Computed properties of Li4Ga2AlInO8 (C2)

Li4Ga2AlInO8 was modelled from Li2GaAlO4 (C2221; itself made from LiAlO2 by substitution) by replacing 50% of the Al by In in an ordered pattern.

Quantum ESPRESSO relaxed the cell in PBE, with GBRV 1.5 ultrasoft PBE pseudopotentials, cutoffs of 50 Ry for the orbitals and 400 Ry for the density, and Gaussian smearing of 0.02 eV. That geometry also served for the hybrid HSE06 (VASP). A copy was also relaxed with the machine-learned potential SevenNet-l3i5.

Computing times, on virtual CPUs of a shared server
Method | k-points | One run
PBE (Quantum ESPRESSO) | 5×5×4 | 3.2 min on 8 CPUs
mBJ (VASP) | 5×5×4 | not given
HSE06 (VASP) | 3×3×2 | not given
SevenNet-l3i5 | n/a | 1.3 s on 1 CPU
One run is the wall time to compute the 16-atom cell from scratch, at fixed geometry with those k-points, plus any analysis of its bands, orbitals and charges, which differs between methods.

The crystal is monoclinic (C2). Its primitive cell in extended XYZ format, in Å:
16
Lattice="5.4161 0.0432 0.0188 -0.0077 5.4163 -0.0188 0.0226 -0.0224 6.4984" pbc="T T T"
Li 1.723 1.739 0
Li 1.005 4.43 1.565
Li 3.758 3.771 3.249
Li 4.443 1.024 4.933
O 1.859 3.754 6.398
O 4.261 4.487 1.454
O 0.915 0.99 1.541
O 1.004 0.902 4.957
O 4.47 4.28 5.044
O 3.759 1.872 0.1
O 1.644 3.818 3.33
O 3.825 1.658 3.168
In 1.742 1.736 3.249
Al 3.63 3.665 0
Ga 4.458 0.95 1.557
Ga 0.93 4.445 4.941

At 0 K, SevenNet-l3i5 finds no imaginary vibration in a supercell of 64 atoms. Its PBE energy of mixing from Li2GaAlO4 and Li2GaInO4 in the C2221 structure is +8 meV/atom.

Method | Band gap (eV) | Formation energy (eV/atom) | Volume per atom (Å³) | Bulk modulus (GPa)
PBE | 2.83 | −2.093 | 11.91 | n/a
HSE06 | 4.45 | n/a | n/a | n/a
SevenNet-l3i5 | n/a | −2.102 | 12.05 | 77

In PBE the gap is direct; the valence edge is mainly O p.